Computed properties of Sc2In2TeSe3 (R3m)

Sc2In2TeSe3 was derived from ScInTe2 (R3m) by replacing 75% of the Te by Se in an ordered pattern.

r2SCAN: meta-GGA DFT (VASP), gave the structure
HSE06: hybrid DFT (VASP), at the r2SCAN geometry
PBEsol: plane-wave DFT (VASP), relaxed for itself

Computing times, on virtual CPUs of a shared Intel Xeon server
Method | k-points | One run
r2SCAN (VASP) | 5×5×5 | not given
r2SCAN (GPAW) | 5×5×5 | 61 min on 8 CPUs
PBEsol (VASP) | 5×5×5 | not given
HSE06 (VASP) | 3×3×3 | not given
One run is the wall time to compute the 16-atom cell from scratch, at fixed geometry with those k-points, plus any analysis of its bands, orbitals and charges, which differs between methods.

Spin-orbit coupling is left out of the properties listed below, though the crystal holds Te.

data_Sc2In2TeSe3
_symmetry_space_group_name_H-M 'R3m'
_symmetry_Int_Tables_number 160
_cell_length_a 7.924
_cell_length_b 7.924
_cell_length_c 24.153
_cell_angle_alpha 90
_cell_angle_beta 90
_cell_angle_gamma 120
loop_
_atom_site_label
_atom_site_fract_x
_atom_site_fract_y
_atom_site_fract_z
Sc1 0.3376 0.1688 0.1679
Sc2 0 0 0.4966
In1 0.3739 0.187 0.0071
In2 0 0 0.3068
Se1 0.5019 0.0038 0.1049
Te1 0 0 0.0897
Te2 0 0 0.9116
Se2 0.1656 0.3312 0.227

Property | r2SCAN | HSE06 | PBEsol
Band gap (eV) | 0.69 | 1.02 | 0.12
Formation energy (eV/atom) | −1.268 | n/a | −1.081
Volume per atom (Å³) | 27.36 | n/a | 25.61
Harmonic-mean electron mass (m_e) | 0.423 | n/a | n/a
Harmonic-mean hole mass (m_e) | 0.50 | n/a | n/a

In r2SCAN the gap is indirect; the valence edge is mainly Se p; the conduction edge is mainly Sc d.

At 0 K, the machine-learned potential MACE-MPA-0 finds no imaginary vibration in a supercell of 64 atoms.